Relaxed structures: In7PAs6

A uniaxial stress strained In7PAs6 along [11-20]. Positive strain is tensile. Indices refer to the conventional cell of the ordered crystal (R3m). On the cubic axes of the simpler crystal in which P and As aren't told apart, [11-20] is of the type <110>. The atoms and the rest of the lattice relaxed, so that the only stress is the imposed one.

In7PAs6 (R3m), relaxed in HSE06:
{"group": "R3m", "cell": {"a": 4.298, "c": 73.719}, "sites": [["As", "3a", 0, 0, 0.1434], ["As", "3a", 0, 0, 0.2848], ["As", "3a", 0, 0, 0.4287], ["As", "3a", 0, 0, 0.7141], ["As", "3a", 0, 0, 0.858], ["As", "3a", 0, 0, 0.9994], ["In", "3a", 0, 0, 0.1075], ["In", "3a", 0, 0, 0.2489], ["In", "3a", 0, 0, 0.3929], ["In", "3a", 0, 0, 0.5368], ["In", "3a", 0, 0, 0.6782], ["In", "3a", 0, 0, 0.8221], ["In", "3a", 0, 0, 0.9636], ["P", "3a", 0, 0, 0.5715]]}

In7PAs6 (R3m), relaxed in HISS:
{"group": "R3m", "cell": {"a": 4.266, "c": 73.212}, "sites": [["As", "3a", 0, 0, 0.1434], ["As", "3a", 0, 0, 0.2848], ["As", "3a", 0, 0, 0.4287], ["As", "3a", 0, 0, 0.7141], ["As", "3a", 0, 0, 0.858], ["As", "3a", 0, 0, 0.9994], ["In", "3a", 0, 0, 0.1075], ["In", "3a", 0, 0, 0.2489], ["In", "3a", 0, 0, 0.3929], ["In", "3a", 0, 0, 0.5368], ["In", "3a", 0, 0, 0.6782], ["In", "3a", 0, 0, 0.8221], ["In", "3a", 0, 0, 0.9636], ["P", "3a", 0, 0, 0.5715]]}

In7PAs6 (R3m), -2% uniaxial strain along [11-20], relaxed in r2SCAN:
{"group": "Cm", "cell": {"a": 7.5, "b": 4.214, "c": 24.761, "beta": 95.24}, "sites": [["As", "2a", 0.0017, 0, 0.0019], ["As", "2a", 0.0725, 0.5, 0.7141], ["As", "2a", 0.1433, 0, 0.4263], ["As", "2a", 0.2162, 0.5, 0.1457], ["As", "2a", 0.2871, 0, 0.858], ["As", "2a", 0.3579, 0.5, 0.5701], ["In", "2a", 0.0351, 0, 0.109], ["In", "2a", 0.1059, 0.5, 0.8212], ["In", "2a", 0.1767, 0, 0.5334], ["In", "2a", 0.2501, 0.5, 0.253], ["In", "2a", 0.3205, 0, 0.9651], ["In", "2a", 0.3913, 0.5, 0.6773], ["In", "2a", 0.4621, 0, 0.3895], ["P", "2a", 0.4296, 0, 0.2855]]}

In7PAs6 (R3m), -2% uniaxial strain along [11-20], relaxed in PBEsol:
{"group": "Cm", "cell": {"a": 7.475, "b": 4.198, "c": 24.669, "beta": 95.24}, "sites": [["As", "2a", 0.0018, 0, 0.002], ["As", "2a", 0.0726, 0.5, 0.714], ["As", "2a", 0.1434, 0, 0.4262], ["As", "2a", 0.2163, 0.5, 0.1459], ["As", "2a", 0.2872, 0, 0.858], ["As", "2a", 0.3579, 0.5, 0.5701], ["In", "2a", 0.035, 0, 0.1091], ["In", "2a", 0.1058, 0.5, 0.8212], ["In", "2a", 0.1766, 0, 0.5332], ["In", "2a", 0.2502, 0.5, 0.2532], ["In", "2a", 0.3204, 0, 0.9652], ["In", "2a", 0.3912, 0.5, 0.6772], ["In", "2a", 0.4621, 0, 0.3893], ["P", "2a", 0.4297, 0, 0.2854]]}

In7PAs6 (R3m), -2% uniaxial strain along [11-20], relaxed in HSE06:
{"group": "Cm", "cell": {"a": 7.495, "b": 4.212, "c": 24.767, "beta": 95.26}, "sites": [["As", "2a", 0.0017, 0, 0.0019], ["As", "2a", 0.0725, 0.5, 0.7141], ["As", "2a", 0.1433, 0, 0.4263], ["As", "2a", 0.2162, 0.5, 0.1458], ["As", "2a", 0.2871, 0, 0.858], ["As", "2a", 0.3579, 0.5, 0.5701], ["In", "2a", 0.035, 0, 0.109], ["In", "2a", 0.1059, 0.5, 0.8212], ["In", "2a", 0.1767, 0, 0.5333], ["In", "2a", 0.2502, 0.5, 0.253], ["In", "2a", 0.3205, 0, 0.9651], ["In", "2a", 0.3913, 0.5, 0.6772], ["In", "2a", 0.4621, 0, 0.3894], ["P", "2a", 0.4296, 0, 0.2856]]}

In7PAs6 (R3m), -2% uniaxial strain along [11-20], relaxed in HISS:
{"group": "Cm", "cell": {"a": 7.439, "b": 4.181, "c": 24.596, "beta": 95.27}, "sites": [["As", "2a", 0.0017, 0, 0.0019], ["As", "2a", 0.0725, 0.5, 0.7141], ["As", "2a", 0.1433, 0, 0.4263], ["As", "2a", 0.2162, 0.5, 0.1458], ["As", "2a", 0.2871, 0, 0.858], ["As", "2a", 0.3579, 0.5, 0.5702], ["In", "2a", 0.035, 0, 0.109], ["In", "2a", 0.1059, 0.5, 0.8212], ["In", "2a", 0.1767, 0, 0.5333], ["In", "2a", 0.2502, 0.5, 0.253], ["In", "2a", 0.3205, 0, 0.9651], ["In", "2a", 0.3913, 0.5, 0.6772], ["In", "2a", 0.4621, 0, 0.3894], ["P", "2a", 0.4297, 0, 0.2856]]}

In7PAs6 (R3m), -1% uniaxial strain along [11-20], relaxed in r2SCAN:
{"group": "Cm", "cell": {"a": 7.474, "b": 4.257, "c": 24.726, "beta": 95.5}, "sites": [["As", "2a", 0.0011, 0, 0.0018], ["As", "2a", 0.0719, 0.5, 0.7139], ["As", "2a", 0.1427, 0, 0.4262], ["As", "2a", 0.2157, 0.5, 0.1456], ["As", "2a", 0.2865, 0, 0.8579], ["As", "2a", 0.3572, 0.5, 0.57], ["In", "2a", 0.0357, 0, 0.1091], ["In", "2a", 0.1065, 0.5, 0.8213], ["In", "2a", 0.1773, 0, 0.5335], ["In", "2a", 0.2506, 0.5, 0.2531], ["In", "2a", 0.3212, 0, 0.9652], ["In", "2a", 0.3919, 0.5, 0.6774], ["In", "2a", 0.4627, 0, 0.3896], ["P", "2a", 0.429, 0, 0.2854]]}

In7PAs6 (R3m), -1% uniaxial strain along [11-20], relaxed in PBEsol:
{"group": "Cm", "cell": {"a": 7.448, "b": 4.241, "c": 24.628, "beta": 95.5}, "sites": [["As", "2a", 0.0012, 0, 0.0018], ["As", "2a", 0.0719, 0.5, 0.7139], ["As", "2a", 0.1427, 0, 0.426], ["As", "2a", 0.2157, 0.5, 0.1457], ["As", "2a", 0.2865, 0, 0.8579], ["As", "2a", 0.3573, 0.5, 0.5699], ["In", "2a", 0.0357, 0, 0.1092], ["In", "2a", 0.1065, 0.5, 0.8213], ["In", "2a", 0.1772, 0, 0.5334], ["In", "2a", 0.2506, 0.5, 0.2533], ["In", "2a", 0.3211, 0, 0.9653], ["In", "2a", 0.3919, 0.5, 0.6773], ["In", "2a", 0.4626, 0, 0.3894], ["P", "2a", 0.429, 0, 0.2853]]}

In7PAs6 (R3m), -1% uniaxial strain along [11-20], relaxed in HSE06:
{"group": "Cm", "cell": {"a": 7.47, "b": 4.255, "c": 24.732, "beta": 95.51}, "sites": [["As", "2a", 0.0011, 0, 0.0018], ["As", "2a", 0.0719, 0.5, 0.7139], ["As", "2a", 0.1426, 0, 0.4261], ["As", "2a", 0.2157, 0.5, 0.1457], ["As", "2a", 0.2865, 0, 0.8579], ["As", "2a", 0.3572, 0.5, 0.57], ["In", "2a", 0.0357, 0, 0.1091], ["In", "2a", 0.1065, 0.5, 0.8213], ["In", "2a", 0.1773, 0, 0.5334], ["In", "2a", 0.2507, 0.5, 0.2531], ["In", "2a", 0.3211, 0, 0.9652], ["In", "2a", 0.3919, 0.5, 0.6774], ["In", "2a", 0.4627, 0, 0.3895], ["P", "2a", 0.4291, 0, 0.2855]]}

In7PAs6 (R3m), -1% uniaxial strain along [11-20], relaxed in HISS:
{"group": "Cm", "cell": {"a": 7.414, "b": 4.223, "c": 24.561, "beta": 95.51}, "sites": [["As", "2a", 0.0011, 0, 0.0018], ["As", "2a", 0.0719, 0.5, 0.714], ["As", "2a", 0.1427, 0, 0.4262], ["As", "2a", 0.2157, 0.5, 0.1456], ["As", "2a", 0.2865, 0, 0.8579], ["As", "2a", 0.3572, 0.5, 0.5701], ["In", "2a", 0.0357, 0, 0.1091], ["In", "2a", 0.1065, 0.5, 0.8213], ["In", "2a", 0.1773, 0, 0.5335], ["In", "2a", 0.2506, 0.5, 0.2531], ["In", "2a", 0.3211, 0, 0.9652], ["In", "2a", 0.3919, 0.5, 0.6774], ["In", "2a", 0.4627, 0, 0.3895], ["P", "2a", 0.4291, 0, 0.2855]]}

In7PAs6 (R3m), +1% uniaxial strain along [11-20], relaxed in r2SCAN:
{"group": "Cm", "cell": {"a": 7.42, "b": 4.343, "c": 24.657, "beta": 96.05}, "sites": [["As", "2a", 0.0707, 0.5, 0.7137], ["As", "2a", 0.1414, 0, 0.4259], ["As", "2a", 0.2146, 0.5, 0.1454], ["As", "2a", 0.2853, 0, 0.8576], ["As", "2a", 0.356, 0.5, 0.5698], ["As", "2a", 0.5, 0.5, 0.0015], ["In", "2a", 0.0371, 0, 0.1093], ["In", "2a", 0.1077, 0.5, 0.8215], ["In", "2a", 0.1784, 0, 0.5337], ["In", "2a", 0.2515, 0.5, 0.2533], ["In", "2a", 0.3224, 0, 0.9655], ["In", "2a", 0.3931, 0.5, 0.6776], ["In", "2a", 0.4638, 0, 0.3898], ["P", "2a", 0.4279, 0, 0.2852]]}

In7PAs6 (R3m), +1% uniaxial strain along [11-20], relaxed in PBEsol:
{"group": "Cm", "cell": {"a": 7.392, "b": 4.327, "c": 24.557, "beta": 96.06}, "sites": [["As", "2a", 0, 0, 0.9984], ["As", "2a", 0.144, 0, 0.4303], ["As", "2a", 0.2147, 0.5, 0.1424], ["As", "2a", 0.2853, 0, 0.8545], ["As", "2a", 0.3587, 0.5, 0.5742], ["As", "2a", 0.4294, 0, 0.2863], ["In", "2a", 0.0363, 0.5, 0.6103], ["In", "2a", 0.1069, 0, 0.3224], ["In", "2a", 0.1775, 0.5, 0.0345], ["In", "2a", 0.2484, 0, 0.7465], ["In", "2a", 0.3215, 0.5, 0.4663], ["In", "2a", 0.3922, 0, 0.1784], ["In", "2a", 0.4628, 0.5, 0.8905], ["P", "2a", 0.0722, 0.5, 0.7149]]}

In7PAs6 (R3m), +1% uniaxial strain along [11-20], relaxed in HSE06:
{"group": "Cm", "cell": {"a": 7.418, "b": 4.341, "c": 24.664, "beta": 96.03}, "sites": [["As", "2a", 0, 0, 0.0015], ["As", "2a", 0.0707, 0.5, 0.7137], ["As", "2a", 0.1414, 0, 0.4259], ["As", "2a", 0.2147, 0.5, 0.1454], ["As", "2a", 0.2854, 0, 0.8576], ["As", "2a", 0.3561, 0.5, 0.5698], ["In", "2a", 0.0371, 0, 0.1094], ["In", "2a", 0.1077, 0.5, 0.8215], ["In", "2a", 0.1784, 0, 0.5337], ["In", "2a", 0.2514, 0.5, 0.2533], ["In", "2a", 0.3224, 0, 0.9655], ["In", "2a", 0.3931, 0.5, 0.6776], ["In", "2a", 0.4638, 0, 0.3898], ["P", "2a", 0.4279, 0, 0.2853]]}

In7PAs6 (R3m), +1% uniaxial strain along [11-20], relaxed in HISS:
{"group": "Cm", "cell": {"a": 7.362, "b": 4.309, "c": 24.494, "beta": 96.02}, "sites": [["As", "2a", 0.0707, 0.5, 0.7137], ["As", "2a", 0.1414, 0, 0.426], ["As", "2a", 0.2147, 0.5, 0.1454], ["As", "2a", 0.2853, 0, 0.8576], ["As", "2a", 0.356, 0.5, 0.5698], ["As", "2a", 0.5, 0.5, 0.0015], ["In", "2a", 0.0371, 0, 0.1093], ["In", "2a", 0.1077, 0.5, 0.8215], ["In", "2a", 0.1785, 0, 0.5337], ["In", "2a", 0.2514, 0.5, 0.2533], ["In", "2a", 0.3224, 0, 0.9654], ["In", "2a", 0.3931, 0.5, 0.6776], ["In", "2a", 0.4638, 0, 0.3898], ["P", "2a", 0.4279, 0, 0.2853]]}

In7PAs6 (R3m), +2% uniaxial strain along [11-20], relaxed in r2SCAN:
{"group": "Cm", "cell": {"a": 7.393, "b": 4.386, "c": 24.624, "beta": 96.33}, "sites": [["As", "2a", 0.0701, 0.5, 0.7136], ["As", "2a", 0.1408, 0, 0.4258], ["As", "2a", 0.2141, 0.5, 0.1452], ["As", "2a", 0.2848, 0, 0.8575], ["As", "2a", 0.3554, 0.5, 0.5697], ["As", "2a", 0.4994, 0.5, 0.0014], ["In", "2a", 0.0377, 0, 0.1095], ["In", "2a", 0.1083, 0.5, 0.8217], ["In", "2a", 0.179, 0, 0.5339], ["In", "2a", 0.252, 0.5, 0.2534], ["In", "2a", 0.323, 0, 0.9656], ["In", "2a", 0.3937, 0.5, 0.6778], ["In", "2a", 0.4643, 0, 0.39], ["P", "2a", 0.4274, 0, 0.2851]]}

In7PAs6 (R3m), +2% uniaxial strain along [11-20], relaxed in PBEsol:
{"group": "Cm", "cell": {"a": 7.364, "b": 4.37, "c": 24.523, "beta": 96.35}, "sites": [["As", "2a", 0.07, 0.5, 0.7135], ["As", "2a", 0.1407, 0, 0.4257], ["As", "2a", 0.2141, 0.5, 0.1453], ["As", "2a", 0.2847, 0, 0.8575], ["As", "2a", 0.3554, 0.5, 0.5696], ["As", "2a", 0.4994, 0.5, 0.0015], ["In", "2a", 0.0378, 0, 0.1096], ["In", "2a", 0.1084, 0.5, 0.8217], ["In", "2a", 0.179, 0, 0.5338], ["In", "2a", 0.252, 0.5, 0.2536], ["In", "2a", 0.3231, 0, 0.9657], ["In", "2a", 0.3937, 0.5, 0.6777], ["In", "2a", 0.4643, 0, 0.3898], ["P", "2a", 0.4273, 0, 0.285]]}

In7PAs6 (R3m), +2% uniaxial strain along [11-20], relaxed in HSE06:
{"group": "Cm", "cell": {"a": 7.392, "b": 4.383, "c": 24.629, "beta": 96.3}, "sites": [["As", "2a", 0.0005, 0, 0.9986], ["As", "2a", 0.1445, 0, 0.4303], ["As", "2a", 0.2152, 0.5, 0.1425], ["As", "2a", 0.2858, 0, 0.8547], ["As", "2a", 0.3592, 0.5, 0.5742], ["As", "2a", 0.4299, 0, 0.2864], ["In", "2a", 0.0357, 0.5, 0.6101], ["In", "2a", 0.1063, 0, 0.3223], ["In", "2a", 0.177, 0.5, 0.0344], ["In", "2a", 0.2482, 0, 0.7466], ["In", "2a", 0.321, 0.5, 0.4662], ["In", "2a", 0.3917, 0, 0.1784], ["In", "2a", 0.4623, 0.5, 0.8905], ["P", "2a", 0.0728, 0.5, 0.7148]]}

In7PAs6 (R3m), +2% uniaxial strain along [11-20], relaxed in HISS:
{"group": "Cm", "cell": {"a": 7.337, "b": 4.351, "c": 24.461, "beta": 96.29}, "sites": [["As", "2a", 0.0005, 0, 0.9986], ["As", "2a", 0.1445, 0, 0.4303], ["As", "2a", 0.2152, 0.5, 0.1425], ["As", "2a", 0.2858, 0, 0.8547], ["As", "2a", 0.3592, 0.5, 0.5741], ["As", "2a", 0.4299, 0, 0.2864], ["In", "2a", 0.0357, 0.5, 0.6101], ["In", "2a", 0.1063, 0, 0.3223], ["In", "2a", 0.177, 0.5, 0.0345], ["In", "2a", 0.2482, 0, 0.7466], ["In", "2a", 0.321, 0.5, 0.4662], ["In", "2a", 0.3917, 0, 0.1784], ["In", "2a", 0.4623, 0.5, 0.8906], ["P", "2a", 0.0727, 0.5, 0.7148]]}

In7PAs6 (R3m), +2% uniaxial strain along [11-20], other dimensions held, relaxed in r2SCAN:
{"group": "Cm", "cell": {"a": 7.447, "b": 4.386, "c": 24.692, "beta": 95.77}, "sites": [["As", "2a", 0.0005, 0, 0.9986], ["As", "2a", 0.1446, 0, 0.4303], ["As", "2a", 0.2152, 0.5, 0.1425], ["As", "2a", 0.2857, 0, 0.8548], ["As", "2a", 0.3594, 0.5, 0.5742], ["As", "2a", 0.4299, 0, 0.2864], ["In", "2a", 0.0359, 0.5, 0.61], ["In", "2a", 0.1064, 0, 0.3223], ["In", "2a", 0.177, 0.5, 0.0344], ["In", "2a", 0.2479, 0, 0.7467], ["In", "2a", 0.3211, 0.5, 0.4661], ["In", "2a", 0.3917, 0, 0.1783], ["In", "2a", 0.4622, 0.5, 0.8906], ["P", "2a", 0.0723, 0.5, 0.7148]]}

In7PAs6 (R3m), +2% uniaxial strain along [11-20], other dimensions held, relaxed in PBEsol:
{"group": "Cm", "cell": {"a": 7.42, "b": 4.37, "c": 24.592, "beta": 95.77}, "sites": [["As", "2a", 0.0005, 0, 0.9985], ["As", "2a", 0.1447, 0, 0.4304], ["As", "2a", 0.2152, 0.5, 0.1425], ["As", "2a", 0.2857, 0, 0.8547], ["As", "2a", 0.3595, 0.5, 0.5743], ["As", "2a", 0.43, 0, 0.2864], ["In", "2a", 0.0359, 0.5, 0.6102], ["In", "2a", 0.1064, 0, 0.3223], ["In", "2a", 0.1769, 0.5, 0.0344], ["In", "2a", 0.2478, 0, 0.7465], ["In", "2a", 0.3211, 0.5, 0.4662], ["In", "2a", 0.3917, 0, 0.1783], ["In", "2a", 0.4621, 0.5, 0.8904], ["P", "2a", 0.0724, 0.5, 0.7149]]}

In7PAs6 (R3m), +2% uniaxial strain along [11-20], other dimensions held, relaxed in HSE06:
{"group": "Cm", "cell": {"a": 7.444, "b": 4.383, "c": 24.698, "beta": 95.77}, "sites": [["As", "2a", 0.0004, 0, 0.9986], ["As", "2a", 0.1445, 0, 0.4303], ["As", "2a", 0.2151, 0.5, 0.1425], ["As", "2a", 0.2857, 0, 0.8547], ["As", "2a", 0.3593, 0.5, 0.5742], ["As", "2a", 0.4298, 0, 0.2864], ["In", "2a", 0.0359, 0.5, 0.6101], ["In", "2a", 0.1064, 0, 0.3223], ["In", "2a", 0.177, 0.5, 0.0345], ["In", "2a", 0.2481, 0, 0.7466], ["In", "2a", 0.3211, 0.5, 0.4662], ["In", "2a", 0.3917, 0, 0.1784], ["In", "2a", 0.4623, 0.5, 0.8906], ["P", "2a", 0.0725, 0.5, 0.7148]]}

In7PAs6 (R3m), +2% uniaxial strain along [11-20], other dimensions held, relaxed in HISS:
{"group": "Cm", "cell": {"a": 7.389, "b": 4.351, "c": 24.527, "beta": 95.76}, "sites": [["As", "2a", 0.0004, 0, 0.9986], ["As", "2a", 0.1445, 0, 0.4303], ["As", "2a", 0.2152, 0.5, 0.1425], ["As", "2a", 0.2857, 0, 0.8547], ["As", "2a", 0.3593, 0.5, 0.5741], ["As", "2a", 0.4299, 0, 0.2864], ["In", "2a", 0.0359, 0.5, 0.6101], ["In", "2a", 0.1064, 0, 0.3223], ["In", "2a", 0.177, 0.5, 0.0345], ["In", "2a", 0.2481, 0, 0.7467], ["In", "2a", 0.3211, 0.5, 0.4662], ["In", "2a", 0.3917, 0, 0.1784], ["In", "2a", 0.4623, 0.5, 0.8906], ["P", "2a", 0.0725, 0.5, 0.7147]]}
